Relaxed structures: CuPdNiGa

Hydrostatic pressure was applied to CuPdNiGa. The atoms and the lattice relaxed at each pressure.

CuPdNiGa (F-43m), unstable to distortion according to a learned potential, relaxed in LDA (VASP):
{"group": "F-43m", "cell": {"a": 5.787}, "sites": [["Cu", "4b", 0, 0, 0.5], ["Ga", "4a", 0, 0, 0], ["Ni", "4c", 0.25, 0.25, 0.25], ["Pd", "4d", 0.25, 0.25, 0.75]]}

CuPdNiGa (F-43m), at 2.5 GPa, relaxed in PBE (GPAW):
{"group": "F-43m", "cell": {"a": 5.911}, "sites": [["Cu", "4b", 0, 0, 0.5], ["Ga", "4a", 0, 0, 0], ["Ni", "4c", 0.25, 0.25, 0.25], ["Pd", "4d", 0.25, 0.25, 0.75]]}

CuPdNiGa (F-43m), at 2.5 GPa, relaxed in LDA (VASP):
{"group": "F-43m", "cell": {"a": 5.764}, "sites": [["Cu", "4b", 0, 0, 0.5], ["Ga", "4a", 0, 0, 0], ["Ni", "4c", 0.25, 0.25, 0.25], ["Pd", "4d", 0.25, 0.25, 0.75]]}

CuPdNiGa (F-43m), at 5 GPa, relaxed in PBE (GPAW):
{"group": "F-43m", "cell": {"a": 5.883}, "sites": [["Cu", "4b", 0, 0, 0.5], ["Ga", "4a", 0, 0, 0], ["Ni", "4c", 0.25, 0.25, 0.25], ["Pd", "4d", 0.25, 0.25, 0.75]]}

CuPdNiGa (F-43m), at 5 GPa, relaxed in LDA (VASP):
{"group": "F-43m", "cell": {"a": 5.742}, "sites": [["Cu", "4b", 0, 0, 0.5], ["Ga", "4a", 0, 0, 0], ["Ni", "4c", 0.25, 0.25, 0.25], ["Pd", "4d", 0.25, 0.25, 0.75]]}

CuPdNiGa (F-43m), at 10 GPa, relaxed in PBE (GPAW):
{"group": "F-43m", "cell": {"a": 5.833}, "sites": [["Cu", "4b", 0, 0, 0.5], ["Ga", "4a", 0, 0, 0], ["Ni", "4c", 0.25, 0.25, 0.25], ["Pd", "4d", 0.25, 0.25, 0.75]]}

CuPdNiGa (F-43m), at 10 GPa, relaxed in LDA (VASP):
{"group": "F-43m", "cell": {"a": 5.702}, "sites": [["Cu", "4b", 0, 0, 0.5], ["Ga", "4a", 0, 0, 0], ["Ni", "4c", 0.25, 0.25, 0.25], ["Pd", "4d", 0.25, 0.25, 0.75]]}
